Computed properties of VPO3 (R3m)

VPO3 was built from FePO3 (R3c; itself made from BiFeO3 by substitution) by replacing Fe by V.

The geometry is from PBEsol (VASP, 520 eV cutoff) under symmetry constraints. Values from the machine-learned potential CHGNet 0.3.0 follow a separate relaxation.

Computing times, on virtual CPUs of a shared server
Method | k-points | One run
PBEsol (VASP) | 7×7×7 | 2.1 min on 8 CPUs
CHGNet 0.3.0 | n/a | under 1 s on 1 CPU
One run is the wall time to compute the 10-atom cell from scratch, at fixed geometry with those k-points, plus any analysis of its bands, orbitals and charges, which differs between methods.

The density of states is a broadened average over interpolated bands, and can be 20% or more from the value at the Fermi level itself. The orbitals' densities at the program's own Fermi level add up to more than the PBEsol density of states. Two such values in three are over 10% too low, and some by half. PBEsol often misses the gap of magnetic compounds like this one. The formation energy's elemental references include orthorhombic P. Bulk VPO3 was computed with one antiparallel order, which can lower its symmetry. At its relaxed geometry under PBEsol, the parallel order ends about 180 meV per magnetic atom lower, so the moment, gap and stability given are not the ground state's.

The crystal is trigonal (R3m). Its 10-atom cell in POSCAR format:
VPO3
1.0
-2.6984 -1.5579 4.923
2.6984 -1.5579 4.923
0 3.1158 4.923
O P V
6 2 2
Direct
0.9579 0.9579 0.4044
0.9579 0.4044 0.9579
0.4044 0.9579 0.9579
0.4579 0.9044 0.4579
0.9044 0.4579 0.4579
0.4579 0.4579 0.9044
0.5437 0.5437 0.5437
0.0437 0.0437 0.0437
0.2132 0.2132 0.2132
0.7132 0.7132 0.7132

Method | Formation energy (eV/atom) | Volume per atom (Å³) | Density of states within 0.4 eV of E_F (states/eV per atom)
PBEsol | −1.841 | 12.42 | 0.66
CHGNet 0.3.0 | n/a | 14.06 | n/a

It has no band gap in PBEsol, and the states at the Fermi level are mainly V d.

At 0 K, CHGNet 0.3.0 finds almost no stiffness against one strain.